Relaxed structures: MgScNO

In MgScNO, a fraction x of the O atoms was replaced by S. Every composition used one cell of 8 atoms with 2 of these sites, and the atoms and the lattice relaxed.

MgScNO (P4/mmm), relaxed in PBEsol+D3(BJ)-ATM (our DFT code):
{"group": "P4/mmm", "cell": {"a": 3.079, "c": 4.326}, "sites": [["Mg", "1a", 0, 0, 0], ["N", "1b", 0, 0, 0.5], ["O", "1c", 0.5, 0.5, 0], ["Sc", "1d", 0.5, 0.5, 0.5]]}

MgScNO (P4/mmm), relaxed in OFR2 (VASP):
{"group": "P4/mmm", "cell": {"a": 3.105, "c": 4.35}, "sites": [["Mg", "1a", 0, 0, 0], ["N", "1b", 0, 0, 0.5], ["O", "1c", 0.5, 0.5, 0], ["Sc", "1d", 0.5, 0.5, 0.5]]}

MgScNO (P4/mmm), relaxed in r2SCAN+D3(BJ)-ATM (our DFT code):
{"group": "P4/mmm", "cell": {"a": 3.103, "c": 4.355}, "sites": [["Mg", "1a", 0, 0, 0], ["N", "1b", 0, 0, 0.5], ["O", "1c", 0.5, 0.5, 0], ["Sc", "1d", 0.5, 0.5, 0.5]]}

Mg2Sc2N2SO (I4/mmm), relaxed in PBEsol (VASP):
{"group": "I4/mmm", "cell": {"a": 4.582, "c": 9.311}, "sites": [["Mg", "4c", 0, 0.5, 0], ["N", "4d", 0, 0.5, 0.25], ["O", "2b", 0, 0, 0.5], ["S", "2a", 0, 0, 0], ["Sc", "4e", 0, 0, 0.2702]]}

Mg2Sc2N2SO (I4/mmm), relaxed in PBEsol+D3(BJ)-ATM (our DFT code):
{"group": "I4/mmm", "cell": {"a": 4.546, "c": 9.228}, "sites": [["Mg", "4c", 0, 0.5, 0], ["N", "4d", 0, 0.5, 0.25], ["O", "2b", 0, 0, 0.5], ["S", "2a", 0, 0, 0], ["Sc", "4e", 0, 0, 0.2701]]}

Mg2Sc2N2SO (I4/mmm), relaxed in OFR2 (VASP):
{"group": "I4/mmm", "cell": {"a": 4.581, "c": 9.313}, "sites": [["Mg", "4c", 0, 0.5, 0], ["N", "4d", 0, 0.5, 0.25], ["O", "2b", 0, 0, 0.5], ["S", "2a", 0, 0, 0], ["Sc", "4e", 0, 0, 0.2703]]}

Mg2Sc2N2SO (I4/mmm), relaxed in r2SCAN+D3(BJ)-ATM (our DFT code):
{"group": "I4/mmm", "cell": {"a": 4.582, "c": 9.324}, "sites": [["Mg", "4c", 0, 0.5, 0], ["N", "4d", 0, 0.5, 0.25], ["O", "2b", 0, 0, 0.5], ["S", "2a", 0, 0, 0], ["Sc", "4e", 0, 0, 0.2703]]}

Mg2Sc2N2SO (I4/mmm), relaxed in HSE06 (our DFT code):
{"group": "I4/mmm", "cell": {"a": 4.589, "c": 9.336}, "sites": [["Mg", "4c", 0, 0.5, 0], ["N", "4d", 0, 0.5, 0.25], ["O", "2b", 0, 0, 0.5], ["S", "2a", 0, 0, 0], ["Sc", "4e", 0, 0, 0.2707]]}

Mg2Sc2N2SO (I4/mmm), relaxed in HISS (our DFT code):
{"group": "I4/mmm", "cell": {"a": 4.575, "c": 9.319}, "sites": [["Mg", "4c", 0, 0.5, 0], ["N", "4d", 0, 0.5, 0.25], ["O", "2b", 0, 0, 0.5], ["S", "2a", 0, 0, 0], ["Sc", "4e", 0, 0, 0.2705]]}

Mg2Sc2N2SO (I4/mmm), relaxed in LDA (CP2K):
{"group": "I4/mmm", "cell": {"a": 4.556, "c": 9.234}, "sites": [["Mg", "4c", 0, 0.5, 0], ["N", "4d", 0, 0.5, 0.25], ["O", "2b", 0, 0, 0.5], ["S", "2a", 0, 0, 0], ["Sc", "4e", 0, 0, 0.2706]]}

MgScNS (P4/mmm), relaxed in PBEsol (VASP):
{"group": "P4/mmm", "cell": {"a": 3.341, "c": 5.059}, "sites": [["Mg", "1a", 0, 0, 0], ["N", "1b", 0, 0, 0.5], ["S", "1c", 0.5, 0.5, 0], ["Sc", "1d", 0.5, 0.5, 0.5]]}

MgScNS (P4/mmm), relaxed in PBEsol+D3(BJ)-ATM (our DFT code):
{"group": "P4/mmm", "cell": {"a": 3.315, "c": 4.998}, "sites": [["Mg", "1a", 0, 0, 0], ["N", "1b", 0, 0, 0.5], ["S", "1c", 0.5, 0.5, 0], ["Sc", "1d", 0.5, 0.5, 0.5]]}

MgScNS (P4/mmm), relaxed in OFR2 (VASP):
{"group": "P4/mmm", "cell": {"a": 3.338, "c": 5.071}, "sites": [["Mg", "1a", 0, 0, 0], ["N", "1b", 0, 0, 0.5], ["S", "1c", 0.5, 0.5, 0], ["Sc", "1d", 0.5, 0.5, 0.5]]}

MgScNS (P4/mmm), relaxed in r2SCAN+D3(BJ)-ATM (our DFT code):
{"group": "P4/mmm", "cell": {"a": 3.341, "c": 5.081}, "sites": [["Mg", "1a", 0, 0, 0], ["N", "1b", 0, 0, 0.5], ["S", "1c", 0.5, 0.5, 0], ["Sc", "1d", 0.5, 0.5, 0.5]]}

MgScNS (P4/mmm), relaxed in HSE06 (our DFT code):
{"group": "P4/mmm", "cell": {"a": 3.341, "c": 5.106}, "sites": [["Mg", "1a", 0, 0, 0], ["N", "1b", 0, 0, 0.5], ["S", "1c", 0.5, 0.5, 0], ["Sc", "1d", 0.5, 0.5, 0.5]]}

MgScNS (P4/mmm), relaxed in HISS (our DFT code):
{"group": "P4/mmm", "cell": {"a": 3.332, "c": 5.1}, "sites": [["Mg", "1a", 0, 0, 0], ["N", "1b", 0, 0, 0.5], ["S", "1c", 0.5, 0.5, 0], ["Sc", "1d", 0.5, 0.5, 0.5]]}

MgScNS (P4/mmm), relaxed in LDA (CP2K):
{"group": "P4/mmm", "cell": {"a": 3.323, "c": 5.029}, "sites": [["Mg", "1a", 0, 0, 0], ["N", "1b", 0, 0, 0.5], ["S", "1c", 0.5, 0.5, 0], ["Sc", "1d", 0.5, 0.5, 0.5]]}
